Relaxed structures: Ni3Sn4

Films of Ni3Sn4 were cut with (0001) or (10-11) faces. Each has the bulk's composition, and bare surfaces. The in-plane lattice was held at the bulk's, and all atoms relaxed.

The (0001) surface of Ni3Sn4 (R-3m), 8.7 Å film, relaxed in r2SCAN:
7
Lattice="4.1016 0 0 -2.0508 3.5521 0 0 0 19.8917" pbc="T T F"
Sn 0 0 6.559
Ni 2.051 1.184 7.489
Sn 0 2.368 8.735
Ni 2.051 1.184 9.946
Sn 0 0 11.157
Ni 2.051 1.184 12.402
Sn 0 2.368 13.332

The (0001) surface of Ni3Sn4 (R-3m), 8.7 Å film, relaxed in PBEsol:
7
Lattice="4.0815 0 0 -2.0408 3.5347 0 0 0 19.8917" pbc="T T F"
Sn 0 0 6.572
Ni 2.041 1.178 7.501
Sn 0 2.356 8.751
Ni 2.041 1.178 9.946
Sn 0 0 11.141
Ni 2.041 1.178 12.391
Sn 0 2.356 13.319

The (10-11) surface of Ni3Sn4 (R-3m), 10.5 Å film, relaxed in r2SCAN:
21
Lattice="4.1016 0 0 -2.0508 8.823 0 0 0 22.6612" pbc="T T F"
Sn 0 3.156 6.854
Sn 2.051 7.276 6.857
Ni 0 5.86 7.553
Ni 0 8.338 8.006
Ni 2.051 2.014 8.14
Sn 2.051 4.647 8.452
Sn 0 0.676 9.13
Sn 0 6.783 10.043
Sn 2.051 2.656 10.608
Ni 2.051 5.368 11.007
Ni 2.051 7.871 11.331
Ni 0 1.55 11.655
Sn 0 4.262 12.053
Sn 2.051 0.135 12.618
Sn 2.051 6.242 13.532
Sn 0 2.271 14.209
Ni 0 4.904 14.521
Ni 0 7.403 14.655
Ni 2.051 1.058 15.108
Sn 2.051 3.762 15.807
Sn 2.051 8.465 15.804

The (10-11) surface of Ni3Sn4 (R-3m), 10.5 Å film, relaxed in PBEsol:
21
Lattice="4.0815 0 0 -2.0408 8.786 0 0 0 22.6612" pbc="T T F"
Sn 0 3.121 6.888
Sn 2.041 7.237 6.871
Ni 0 5.827 7.551
Ni 0 8.313 7.987
Ni 2.041 1.998 8.148
Sn 2.041 4.628 8.48
Sn 0 0.654 9.151
Sn 0 6.769 10.033
Sn 2.041 2.636 10.614
Ni 2.041 5.354 11.003
Ni 2.041 7.837 11.331
Ni 0 1.535 11.658
Sn 0 4.253 12.047
Sn 2.041 0.12 12.629
Sn 2.041 6.235 13.51
Sn 0 2.261 14.181
Ni 0 4.891 14.513
Ni 0 7.362 14.674
Ni 2.041 1.062 15.11
Sn 2.041 3.768 15.773
Sn 2.041 8.438 15.79
